Relaxed structures: Hf5Si3

In Hf5Si3, one Hf atom in 20 (8-fold site) was replaced by Al or Gd. All runs used one cell of 32 atoms, in which the atoms and the lattice relaxed.

Hf5Si3 (P63/mcm), relaxed in PBEsol:
{"group": "P6_3/mcm", "cell": {"a": 7.818, "c": 5.44}, "sites": [["Hf", "4d", "1/3", "2/3", 0], ["Hf", "6g", 0, 0.252, 0.25], ["Si", "6g", 0, 0.3914, 0.75]]}

Al substituting for Hf (8-fold site) in Hf5Si3 (P63/mcm), 1 in 20, relaxed in PBEsol:
{"group": "P312", "cell": {"a": 7.794, "c": 10.848}, "sites": [["Al", "1c", "1/3", "2/3", 0], ["Hf", "1d", "1/3", "2/3", 0.5], ["Hf", "1e", "2/3", "1/3", 0], ["Hf", "1f", "2/3", "1/3", 0.5], ["Hf", "2h", "1/3", "2/3", 0.2443], ["Hf", "2i", "2/3", "1/3", 0.251], ["Hf", "6l", 0.0001, 0.2509, 0.125], ["Hf", "6l", 0.2512, 0.0001, 0.6259], ["Si", "6l", 0.0018, 0.3927, 0.3758], ["Si", "6l", 0.3928, 0.0019, 0.8754]]}

Al substituting for Hf (8-fold site) in Hf5Si3 (P63/mcm), 1 in 20, relaxed in r2SCAN:
{"group": "P312", "cell": {"a": 7.836, "c": 10.928}, "sites": [["Al", "1c", "1/3", "2/3", 0], ["Hf", "1d", "1/3", "2/3", 0.5], ["Hf", "1e", "2/3", "1/3", 0], ["Hf", "1f", "2/3", "1/3", 0.5], ["Hf", "2h", "1/3", "2/3", 0.2441], ["Hf", "2i", "2/3", "1/3", 0.2508], ["Hf", "6l", 0, 0.252, 0.1249], ["Hf", "6l", 0.2521, 0.0002, 0.6258], ["Si", "6l", 0.0018, 0.3919, 0.376], ["Si", "6l", 0.392, 0.0018, 0.8754]]}

Gd substituting for Hf (8-fold site) in Hf5Si3 (P63/mcm), 1 in 20, spin-polarized, relaxed in PBEsol:
{"group": "P312", "cell": {"a": 7.846, "c": 10.94}, "sites": [["Gd", "1c", "1/3", "2/3", 0], ["Hf", "1d", "1/3", "2/3", 0.5], ["Hf", "1e", "2/3", "1/3", 0], ["Hf", "1f", "2/3", "1/3", 0.5], ["Hf", "2h", "1/3", "2/3", 0.2505], ["Hf", "2i", "2/3", "1/3", 0.2518], ["Hf", "6l", 0.0003, 0.2512, 0.1271], ["Hf", "6l", 0.2523, 0.0007, 0.6233], ["Si", "6l", 0.0003, 0.3913, 0.3759], ["Si", "6l", 0.3915, 0.0051, 0.87]]}

Gd substituting for Hf (8-fold site) in Hf5Si3 (P63/mcm), 1 in 20, spin-polarized, relaxed in r2SCAN:
{"group": "P312", "cell": {"a": 7.892, "c": 11.033}, "sites": [["Gd", "1c", "1/3", "2/3", 0], ["Hf", "1d", "1/3", "2/3", 0.5], ["Hf", "1e", "2/3", "1/3", 0], ["Hf", "1f", "2/3", "1/3", 0.5], ["Hf", "2h", "1/3", "2/3", 0.2512], ["Hf", "2i", "2/3", "1/3", 0.2519], ["Hf", "6l", 0.0001, 0.2519, 0.1276], ["Hf", "6l", 0.2533, 0.0006, 0.6231], ["Si", "6l", 0.0002, 0.3903, 0.376], ["Si", "6l", 0.3905, 0.0053, 0.8695]]}
